Relaxed structures: Sr

In pure Sr, a fraction x of the Sr atoms was replaced by Ba. Every composition used one cell of 8 atoms, and the atoms and the lattice relaxed.

Sr (Fm-3m), relaxed in AM05 (SIESTA):
{"group": "Fm-3m", "cell": {"a": 5.757}, "sites": [["Sr", "4a", 0, 0, 0]]}

Ba3Sr5 (I4/mmm), relaxed in PBEsol (VASP):
{"group": "I4/mmm", "cell": {"a": 8.535, "c": 12.09}, "sites": [["Ba", "2a", 0, 0, 0], ["Ba", "4c", 0, 0.5, 0], ["Sr", "2b", 0, 0, 0.5], ["Sr", "8f", 0.25, 0.25, 0.25]]}

Ba3Sr5 (I4/mmm), relaxed in AM05 (SIESTA) (doubtful: it relaxed to a cell whose proportions differ from the given one's by over 8%):
{"group": "I4/mmm", "cell": {"a": 7.855, "c": 12.882}, "sites": [["Ba", "2a", 0, 0, 0], ["Ba", "4c", 0, 0.5, 0], ["Sr", "2b", 0, 0, 0.5], ["Sr", "8f", 0.25, 0.25, 0.25]]}

BaSr (P4/mmm), relaxed in r2SCAN (VASP):
{"group": "P4/mmm", "cell": {"a": 4.458, "c": 6.236}, "sites": [["Ba", "1a", 0, 0, 0], ["Sr", "1d", 0.5, 0.5, 0.5]]}

BaSr (P4/mmm), relaxed in PBEsol (VASP):
{"group": "P4/mmm", "cell": {"a": 4.338, "c": 5.956}, "sites": [["Ba", "1a", 0, 0, 0], ["Sr", "1d", 0.5, 0.5, 0.5]]}

Ba7Sr (Fm-3m), relaxed in PBEsol (VASP):
{"group": "Fm-3m", "cell": {"a": 12.271}, "sites": [["Ba", "4a", 0, 0, 0], ["Ba", "24d", 0, 0.25, 0.25], ["Sr", "4b", 0, 0, 0.5]]}

Ba7Sr (Fm-3m), relaxed in AM05 (SIESTA):
{"group": "Fm-3m", "cell": {"a": 11.767}, "sites": [["Ba", "4a", 0, 0, 0], ["Ba", "24d", 0, 0.25, 0.25], ["Sr", "4b", 0, 0, 0.5]]}

Ba (Fm-3m), relaxed in r2SCAN (VASP):
{"group": "Fm-3m", "cell": {"a": 6.434}, "sites": [["Ba", "4a", 0, 0, 0]]}

Ba (Fm-3m), relaxed in AM05 (SIESTA):
{"group": "Fm-3m", "cell": {"a": 5.899}, "sites": [["Ba", "4a", 0, 0, 0]]}
